Magnetic moments of Dy2Co5Al12 (R-3m)

The starting structure is that of Eu2Mn5Al12 (R-3m), with Eu replaced by Dy, and Mn replaced by Co.

VASP relaxed the atoms and the lattice in PBE, with PBE PAW potentials (Al, Co, Dy_3), a 520 eV cutoff, Gaussian smearing of 0.1 eV and 4×4×4 k-points along the computed cell's own vectors. The spins are collinear and spin–orbit coupling is left out, so no moment has an orbital part. An atom's moment is the part within a sphere round it, so the atoms' moments needn't add up to the cell's. In a test, such moments on V to Ni lay typically 0.2 to 0.4 μB from measured ordered moments. In a test, a search of spin orders like the one below ended with antiparallel spins for three in four known antiferromagnets, and with parallel ones for seven in eight ferromagnets.

Computing times, on virtual CPUs of a shared server
Method | k-points | Work | Runs | Total CPU time
PBE (VASP) | 4×4×4 | 1 cell of 19 atoms, relaxed | 4 | 37 min
A total includes any relaxation, mostly from another method's geometry, and further runs for band edges, spin states, other properties or references, whose cells and meshes can differ.

The 4f electrons of Dy are frozen in the core, as in Dy³⁺, so no computed moment includes theirs. By Hund's rules the free ion has 10 μB, from spin and orbit together, and a crystal's field can lower that. The PBE formation energy is against the pure elements, each relaxed by the same method, and has no fitted corrections. In a test on known compounds, such values lay typically 0.05 eV per atom from measured enthalpies, and over 0.18 in one case of ten. It doesn't show whether the crystal is stable against other compounds.

The crystal is trigonal (R-3m). Its 19-atom cell in JSON:
{"lattice_angstrom": [[4.4189, 2.5513, 4.3174], [-4.4189, 2.5513, 4.3174], [0.0, -5.1026, 4.3174]], "species": ["Al", "Al", "Al", "Al", "Al", "Al", "Al", "Al", "Al", "Al", "Al", "Al", "Co", "Co", "Co", "Co", "Co", "Dy", "Dy"], "fractional": [[0.2862, 0.7138, 0.0], [0.7138, 0.0, 0.2862], [0.0, 0.2862, 0.7138], [0.2862, 0.0, 0.7138], [0.0, 0.7138, 0.2862], [0.7138, 0.2862, 0.0], [0.3336, 0.3336, 0.8771], [0.3336, 0.8771, 0.3336], [0.8771, 0.3336, 0.3336], [0.6664, 0.6664, 0.1229], [0.6664, 0.1229, 0.6664], [0.1229, 0.6664, 0.6664], [0.0, 0.0, 0.5], [0.0, 0.5, 0.0], [0.5, 0.0, 0.0], [0.9076, 0.9076, 0.9076], [0.0924, 0.0924, 0.0924], [0.6594, 0.6594, 0.6594], [0.3406, 0.3406, 0.3406]]}

Spin moments in μB, without the 4f electrons of Dy, in the same order of atoms:
PBE: 0.00 0.00 0.00 0.00 0.00 0.00 0.00 0.00 0.00 0.00 0.00 0.00 0.23 0.23 0.23 1.14 1.14 0.00 0.00

Property | Method and value
Net spin moment of the 19-atom cell, without the 4f electrons of Dy | PBE gives 2.86 μB
Formation energy | PBE gives −0.408 eV/atom
Volume | PBE gives 15.37 Å³ per atom

In PBE the state given has parallel spins, and no gap or one of under 0.1 eV. Its spins started with sizes of 2.5 μB on Co. The crystal was first relaxed from a start with parallel spins, and one other pattern of signs was then tried at that geometry. The first state is the one given. The other had no atom with a moment of 0.1 μB or more, with a net moment of 0.00 μB for this cell, and lay 49 meV per atom of Co above it. An order that wasn't tried may lie lower. The relaxation kept the symmetry of the atoms and their starting spins. Any distortions of under 0.02 Å were then averaged out.